Relaxed structures: SiS2

In SiS2, every Si atom was replaced by Ge or Sn. Each began in the structure of SiS2, and the atoms and the lattice relaxed within its symmetry.

SiS2 (P21/c), relaxed in r2SCAN (VASP):
{"group": "P2_1/c", "cell": {"a": 7.379, "b": 7.517, "c": 15.055, "beta": 101.95}, "sites": [["S", "4e", 0.0861, 0.6108, 0.9037], ["S", "4e", 0.0891, 0.1278, 0.9211], ["S", "4e", 0.2246, 0.6226, 0.2311], ["S", "4e", 0.2555, 0.1409, 0.2496], ["S", "4e", 0.4057, 0.1372, 0.5843], ["S", "4e", 0.4146, 0.618, 0.5715], ["Si", "4e", 0.0589, 0.1405, 0.3364], ["Si", "4e", 0.197, 0.1294, 0.6647], ["Si", "4e", 0.3653, 0.1296, 0.0009]]}

GeS2 (P21/c), relaxed in r2SCAN (VASP):
{"group": "P2_1/c", "cell": {"a": 7.647, "b": 7.947, "c": 14.922, "beta": 103.11}, "sites": [["Ge", "4e", 0.0568, 0.1399, 0.3358], ["Ge", "4e", 0.2064, 0.1297, 0.6659], ["Ge", "4e", 0.3642, 0.1315, 0.0007], ["S", "4e", 0.0786, 0.1292, 0.9226], ["S", "4e", 0.0829, 0.6098, 0.906], ["S", "4e", 0.2299, 0.6175, 0.2386], ["S", "4e", 0.2639, 0.1384, 0.2516], ["S", "4e", 0.4149, 0.1315, 0.5826], ["S", "4e", 0.4228, 0.6088, 0.5795]]}

GeS2 (P21/c), relaxed in PBEsol (VASP):
{"group": "P2_1/c", "cell": {"a": 7.591, "b": 8.03, "c": 14.306, "beta": 103.71}, "sites": [["Ge", "4e", 0.0555, 0.1378, 0.3362], ["Ge", "4e", 0.2111, 0.1279, 0.6672], ["Ge", "4e", 0.3647, 0.132, 0.0006], ["S", "4e", 0.0716, 0.1312, 0.9249], ["S", "4e", 0.0824, 0.6108, 0.9086], ["S", "4e", 0.2331, 0.6154, 0.2452], ["S", "4e", 0.2718, 0.139, 0.2539], ["S", "4e", 0.4209, 0.1273, 0.5806], ["S", "4e", 0.4289, 0.602, 0.5874]]}

SnS2 (P21/c), relaxed in r2SCAN (VASP):
{"group": "P2_1/c", "cell": {"a": 8.235, "b": 8.954, "c": 14.779, "beta": 105.38}, "sites": [["S", "4e", 0.0683, 0.1367, 0.9235], ["S", "4e", 0.0764, 0.6075, 0.9075], ["S", "4e", 0.2429, 0.6101, 0.2518], ["S", "4e", 0.2731, 0.1406, 0.2556], ["S", "4e", 0.4267, 0.5988, 0.5881], ["S", "4e", 0.4272, 0.1304, 0.5801], ["Sn", "4e", 0.0499, 0.1357, 0.3335], ["Sn", "4e", 0.2225, 0.1267, 0.6702], ["Sn", "4e", 0.3661, 0.1324, 0.0002]]}

SnS2 (P21/c), relaxed in PBEsol (VASP):
{"group": "P2_1/c", "cell": {"a": 8.26, "b": 8.995, "c": 13.973, "beta": 105.93}, "sites": [["S", "4e", 0.0662, 0.1377, 0.9279], ["S", "4e", 0.0743, 0.6106, 0.9098], ["S", "4e", 0.2409, 0.6111, 0.2597], ["S", "4e", 0.2824, 0.1423, 0.2596], ["S", "4e", 0.4294, 0.1242, 0.5769], ["S", "4e", 0.4346, 0.5935, 0.5976], ["Sn", "4e", 0.0512, 0.1338, 0.3345], ["Sn", "4e", 0.2262, 0.1232, 0.6723], ["Sn", "4e", 0.3672, 0.1334, 0.0002]]}

GeS2 (P21/c), held on the lattice of SiS2, relaxed in r2SCAN (VASP):
{"group": "P2_1/c", "cell": {"a": 7.379, "b": 7.516, "c": 15.054, "beta": 101.93}, "sites": [["Ge", "4e", 0.0611, 0.1385, 0.3335], ["Ge", "4e", 0.2177, 0.1305, 0.6675], ["Ge", "4e", 0.3617, 0.1353, 0.9991], ["S", "4e", 0.0727, 0.1235, 0.9216], ["S", "4e", 0.0776, 0.6211, 0.9049], ["S", "4e", 0.2298, 0.6235, 0.2435], ["S", "4e", 0.2814, 0.1275, 0.2528], ["S", "4e", 0.4193, 0.6112, 0.5818], ["S", "4e", 0.4228, 0.1166, 0.5795]]}

GeS2 (P21/c), held on the lattice of SiS2, relaxed in PBEsol (VASP):
{"group": "P2_1/c", "cell": {"a": 7.337, "b": 7.531, "c": 14.665, "beta": 102.34}, "sites": [["Ge", "4e", 0.0602, 0.1377, 0.3331], ["Ge", "4e", 0.2225, 0.1282, 0.6689], ["Ge", "4e", 0.3619, 0.1363, 0.9992], ["S", "4e", 0.0666, 0.1241, 0.9234], ["S", "4e", 0.0763, 0.6226, 0.9061], ["S", "4e", 0.2319, 0.6235, 0.2492], ["S", "4e", 0.2889, 0.1271, 0.2547], ["S", "4e", 0.4246, 0.6064, 0.5877], ["S", "4e", 0.4279, 0.1112, 0.5781]]}
